Relaxed structures: Cu2AsO4

One point defect at a time was put into Cu2AsO4: Cu vacancy; Cu-on-As antisite; O interstitial. The perfect cell has 28 atoms. Its lattice was held, and the atoms relaxed.

A neutral Cu vacancy in Cu2AsO4 (I41/amd), 28-atom cell, spin-polarized, relaxed in r2SCAN:
27
Lattice="2.8082 2.8082 -5.06 2.8082 2.8082 5.06 5.6163 -5.6163 0" pbc="T T T"
Cu 5.616 -1.404 -3.795
O 6.941 0.018 -3.463
O 4.307 0.03 -3.429
As 2.825 0.052 -2.544
O 8.41 -1.418 -1.603
O 2.834 1.446 -1.529
Cu 4.212 -2.808 -1.265
Cu 4.212 2.808 -1.265
Cu 7.039 -2.84 -1.141
O 5.639 -1.44 -0.964
O 5.591 4.171 -1.001
O 5.599 -4.224 -0.941
O 5.631 1.418 -0.927
As 5.623 -0.02 0.032
As 5.6 5.564 0.014
O 7.1 -0.018 0.933
O 9.733 -0.03 0.899
O 1.319 -0.068 1.013
O 4.291 -0.055 1.042
Cu 2.805 -1.293 1.242
Cu 8.427 -1.515 1.288
O 6.942 -2.753 1.488
O 4.297 2.876 1.517
As 5.609 -2.788 2.498
O 5.594 -1.368 3.494
O 5.634 1.416 3.471
Cu 4.194 0.032 3.671

A neutral Cu vacancy in Cu2AsO4 (I41/amd), 28-atom cell, spin-polarized, relaxed in PBEsol:
27
Lattice="2.8014 2.8014 -5.1013 2.8014 2.8014 5.1013 5.6027 -5.6027 0" pbc="T T T"
Cu 5.603 -1.401 -3.826
O 4.31 0.032 -3.454
O 6.908 0.023 -3.487
As 2.811 0.054 -2.566
O 8.39 -1.433 -1.624
O 2.822 1.456 -1.534
Cu 4.202 -2.801 -1.275
Cu 4.202 2.801 -1.275
Cu 7.019 -2.827 -1.178
O 5.622 -1.456 -0.978
O 5.582 4.147 -1.017
O 5.588 -4.193 -0.944
O 5.616 1.433 -0.926
As 5.605 -0.025 0.034
As 5.593 5.548 0.016
O 7.098 -0.023 0.936
O 9.697 -0.032 0.903
O 1.336 -0.063 1.02
O 4.261 -0.052 1.047
Cu 8.406 -1.506 1.293
Cu 2.799 -1.295 1.257
O 6.945 -2.749 1.503
O 4.266 2.864 1.53
As 5.6 -2.776 2.516
O 5.584 -1.345 3.528
O 5.618 1.392 3.495
Cu 4.186 0.026 3.728

A neutral Cu-on-As antisite in Cu2AsO4 (I41/amd), 28-atom cell, spin-polarized, relaxed in r2SCAN:
{"group": "C222", "cell": {"a": 7.943, "b": 10.12, "c": 7.943}, "sites": [["As", "2c", 0, 0.5, 0.5], ["As", "4k", 0.25, 0.25, 0.7493], ["Cu", "2a", 0, 0, 0], ["Cu", "8l", 0.1267, 0.3543, 0.1274], ["Cu", "8l", 0.1272, 0.1298, 0.3725], ["O", "8l", 0.1238, 0.3463, 0.8719], ["O", "8l", 0.1239, 0.155, 0.6216], ["O", "8l", 0.125, 0.4033, 0.3762], ["O", "8l", 0.1386, 0.1214, 0.138]]}

A neutral Cu-on-As antisite in Cu2AsO4 (I41/amd), 28-atom cell, spin-polarized, relaxed in PBEsol:
{"group": "C222", "cell": {"a": 7.923, "b": 10.203, "c": 7.923}, "sites": [["As", "2c", 0, 0.5, 0.5], ["As", "4k", 0.25, 0.25, 0.7491], ["Cu", "2a", 0, 0, 0], ["Cu", "8l", 0.1262, 0.1303, 0.3714], ["Cu", "8l", 0.129, 0.3542, 0.1267], ["O", "8l", 0.1213, 0.3449, 0.8746], ["O", "8l", 0.1222, 0.1554, 0.6193], ["O", "8l", 0.1275, 0.4037, 0.3733], ["O", "8l", 0.1368, 0.1169, 0.1366]]}

A neutral O interstitial in Cu2AsO4 (I41/amd), 28-atom cell, spin-polarized, relaxed in r2SCAN:
29
Lattice="2.8082 2.8082 -5.06 2.8082 2.8082 5.06 5.6163 -5.6163 0" pbc="T T T"
O 6.985 0.034 -3.448
O 4.357 0.068 -3.376
O 8.447 -1.508 -1.729
O 2.744 1.363 -1.738
Cu 4.162 2.684 -1.371
Cu 6.994 -2.798 -1.291
Cu 4.166 -2.68 -1.157
Cu 7.007 2.822 -1.176
O 2.649 -1.297 -1.101
O 5.628 1.462 -0.958
O 5.578 -4.154 -0.928
O 5.543 4.17 -0.895
O 5.599 -1.416 -0.772
As 5.612 -5.599 0.001
As 5.664 0.127 0.178
O 7.432 -0.081 0.348
O 3.941 0.002 0.621
O 9.838 0.031 0.995
O 1.369 0.061 1.015
Cu 8.484 -1.405 1.208
Cu 2.796 1.424 1.196
Cu 8.41 1.407 1.197
Cu 2.787 -1.358 1.25
O 7.06 -2.762 1.589
O 4.098 2.79 1.645
O 5.832 0.884 1.786
As 5.62 -2.791 2.54
As 5.616 2.559 2.506
O 5.647 -1.319 3.428

A neutral O interstitial in Cu2AsO4 (I41/amd), 28-atom cell, spin-polarized, relaxed in PBEsol:
29
Lattice="2.8014 2.8014 -5.1013 2.8014 2.8014 5.1013 5.6027 -5.6027 0" pbc="T T T"
O 6.953 0.041 -3.463
O 4.367 0.053 -3.397
As 8.408 0.019 -2.525
O 2.738 1.378 -1.767
O 8.422 -1.533 -1.742
Cu 4.154 2.679 -1.376
Cu 6.981 -2.799 -1.298
Cu 6.991 2.814 -1.182
Cu 4.157 -2.679 -1.142
O 2.652 -1.317 -1.109
O 5.614 1.467 -0.983
O 5.567 -4.12 -0.931
O 5.53 4.137 -0.898
O 5.594 -1.435 -0.771
As 5.603 -5.586 -0.001
As 5.648 0.126 0.168
O 7.432 -0.065 0.333
O 3.899 0.011 0.566
O 9.805 0.035 1.003
O 1.38 0.06 1.027
Cu 8.456 -1.393 1.219
Cu 2.789 1.426 1.2
Cu 8.399 1.41 1.194
Cu 2.784 -1.35 1.274
O 7.058 -2.749 1.617
O 4.067 2.788 1.668
O 5.791 0.859 1.8
As 5.602 2.55 2.521
O 5.635 -1.292 3.47
